CaBi2O6 (P-31m)

This crystal was built from SrBi2O6 (P-31m) by replacing Sr by Ca.

How was it computed?
Structure relaxed by r2SCAN in our DFT code. Relaxed separately: the hybrid HSE06 (VASP).

Computing times, on virtual CPUs of a shared AMD EPYC server
Method | k-points | One run
r2SCAN (our DFT code) | 6×6×5 | 23 s on 1 CPU
mBJ (VASP) | 6×6×5 | not given
HLE17 (VASP) | 6×6×5 | not given
SCAN0 (VASP) | 3×3×3 | not given
HSE06 (VASP) | 3×3×3 | not given
One run is the wall time to compute the 9-atom cell from scratch, at fixed geometry with those k-points, plus any analysis of its bands, orbitals and charges, which differs between methods. Semilocal runs correct the energies, forces and stresses of HSE06 (VASP) for a coarse k-mesh, and a single run's time leaves them out.

Spin-orbit coupling is left out of the properties listed below, though the crystal holds Bi. For the thermal conductivity, force constants were fitted to randomly displaced supercells, with k-meshes of their own, for the phonons' Boltzmann equation with three-phonon, four-phonon and isotope scattering. The crystal is perfect, ordered and at its 0 K volume, and conduction and scattering by electrons are left out. With r2SCAN or PBEsol, half of about 90 measured crystals came within a fifth and nine in ten within a factor of 2, not counting the softest and most anharmonic, for which no value is given. Heat that tunnels between modes is added, by Wigner's formula. A learned potential lacks long-range dipole forces, and is typically 10 to 25% from DFT. The HSE06 k-mesh is coarse, which can put its gap about 0.05 eV off.

What does the calculation predict?
Property | Method and value
Band gap (eV) | r2SCAN gives 1.61, HSE06 gives 2.76
Formation energy (eV/atom) | r2SCAN gives −1.477, HSE06 gives −1.336
Volume per atom (Å³) | r2SCAN gives 14.73, HSE06 gives 14.76
Mean lattice thermal conductivity at 300 K (W/(m K)) | r2SCAN gives 6.62

In r2SCAN the gap is indirect; the valence edge is mainly O p; the conduction edge is mainly O p and Bi s. Local-orbital WC in the program SIESTA disagrees on the band gap, giving 0.62 eV. SCAN0 typically makes a semiconductor's gap 0.7 eV too wide. The hybrid SCAN0 in the program VASP disagrees on the band gap, giving 3.55 eV.

What is known of its stability?
At 0 K, r2SCAN finds no imaginary vibration at the zone centre.

Where are the atoms?
The crystal is trigonal (P-31m). Its primitive cell in extended XYZ format, in Å:
9
Lattice="5.5339 0 0 -2.767 4.7925 0 0 0 4.9995" pbc="T T T"
O 1.992 0 1.356
O 3.542 0 3.643
O -0.996 1.725 1.356
O -1.771 3.067 3.643
O 1.771 3.067 1.356
O 0.996 1.725 3.643
Ca 0 0 0
Bi 0 3.195 2.5
Bi 2.767 1.598 2.5